Computed properties of Sr2NiH5 (I4mm)

The starting structure is a calculated one, made by putting other elements into a structure from the Materials Project or the Crystallography Open Database and relaxing it with the learned potential PET-OMat.

We optimised the atoms and lattice with plane-wave r2SCAN in our DFT code, keeping the symmetry. We then ran the hybrid HSE06 (our DFT code) on the result. For comparison we relaxed it with PBEsol (our DFT code) and the machine-learned potential MACE-MPA-0.

Computing times, on virtual CPUs of a shared AMD EPYC server
Method | k-points | One run
r2SCAN (our DFT code) | 9×9×9 | 52 s on 1 CPU
r2SCAN (VASP) | 9×9×9 | not given
PBEsol (our DFT code) | 9×9×9 | 22 s on 1 CPU
r2SCAN+rVV10 (our DFT code) | 9×9×9 | 88 s on 1 CPU
HSE06 (our DFT code) | 9×9×9 | 55 s on 6 CPUs
MACE-MPA-0 | n/a | under 1 s on 1 CPU
One run is the wall time to compute the 8-atom cell from scratch, at fixed geometry with those k-points, plus any analysis of its bands, orbitals and charges, which differs between methods.

The properties listed below are for a state with no moment on Ni. HSE06 tends to make a metal's bands too wide and its moments too large, so a GGA is often nearer to measurement. The density of states is a broadened average over interpolated bands, and can be 20% or more from the value at the Fermi level itself.

data_Sr2NiH5
_symmetry_space_group_name_H-M 'I4mm'
_symmetry_Int_Tables_number 107
_cell_length_a 5.234
_cell_length_b 5.234
_cell_length_c 7.508
_cell_angle_alpha 90
_cell_angle_beta 90
_cell_angle_gamma 90
loop_
_atom_site_label
_atom_site_fract_x
_atom_site_fract_y
_atom_site_fract_z
H1 0 0 0.9825
H2 0.2863 0.2863 0.2435
Ni1 0 0 0.7641
Sr1 0 0.5 0.0016

Property | Method and value
Formation energy (eV/atom) | r2SCAN gives −0.519, PBEsol gives −0.506, MACE-MPA-0 gives −0.529
Volume per atom (Å³) | r2SCAN gives 12.85, PBEsol gives 12.46, MACE-MPA-0 gives 13.26
Bulk modulus (GPa) | PBEsol gives 47, MACE-MPA-0 gives 45
Density of states at E_F (states/eV per atom) | r2SCAN gives 0.25, HSE06 gives 0.18, PBEsol gives 0.24
Shear modulus (GPa) | PBEsol gives 29, MACE-MPA-0 gives 29
Debye temperature from elasticity (K) | PBEsol gives 386, MACE-MPA-0 gives 386

It has no band gap in r2SCAN. It has none in HSE06 either.

At 0 K, PBEsol finds no imaginary vibration at the zone centre.